Cs9K3In2As6 (Pm)

This crystal was modelled from Cs6InAs3 (P21/m) by replacing 25% of the Cs by K in an ordered pattern.

We optimised the atoms and lattice with plane-wave PBE in our DFT code, keeping the symmetry. We then ran the hybrid HSE06@PBE (GPAW) on the result. For comparison we relaxed it with the machine-learned potential PET-OMat-S.

Computing times, on virtual CPUs of a shared Intel Xeon (Granite Rapids) server
Method | k-points | One run
PBE (our DFT code) | 2×3×2 | 3.5 min on 2 CPUs
r2SCAN+D3(BJ)-ATM (our DFT code) | 2×3×2 | 2.2 min on 2 CPUs
HSE06@PBE (GPAW) | 1×2×1 | not given
PET-OMat-S | n/a | under 1 s on 1 CPU
One run is the wall time to compute the 20-atom cell from scratch, at fixed geometry with those k-points, plus any analysis of its bands, orbitals and charges, which differs between methods.

Method | Band gap (eV) | Formation energy (eV/atom) | Volume per atom (Å³) | Harmonic-mean electron mass (m_e)
PBE | 0.40 | −0.390 | 41.78 | 0.174
HSE06@PBE | 1.01 | n/a | n/a | n/a
PET-OMat-S | n/a | −0.389 | 41.89 | n/a

In PBE the valence edge is mainly As p.

At 0 K, PET-OMat-S finds it unstable, with imaginary vibration at the zone centre (down to 58i cm⁻¹). Its PBE energy of mixing from Cs6InAs3 and K6InAs3 in the P21/m structure is +8 meV/atom.

The crystal is monoclinic (Pm). Its primitive cell in POSCAR format:
Cs9K3In2As6
1.0
10.8387 0 -0.0327
0 6.3726 0
-2.5163 0 12.1058
As In K Cs
6 2 3 9
Direct
0.1601 0.25 0.8622
0.8026 0.75 0.1192
0.2123 0.25 0.5063
0.7882 0.75 0.4899
0.566 0.25 0.7863
0.418 0.75 0.2185
0.3204 0.25 0.7222
0.6662 0.75 0.2773
0.5078 0.75 0.9421
0.2953 0.25 0.2647
0.953 0.25 0.6153
0.4942 0.25 0.0635
0.7468 0.75 0.7679
0.5903 0.25 0.4924
0.4235 0.75 0.5264
0.8585 0.25 0.9782
0.1358 0.75 0.0186
0.8704 0.25 0.306
0.1198 0.75 0.6819
0.071 0.75 0.3612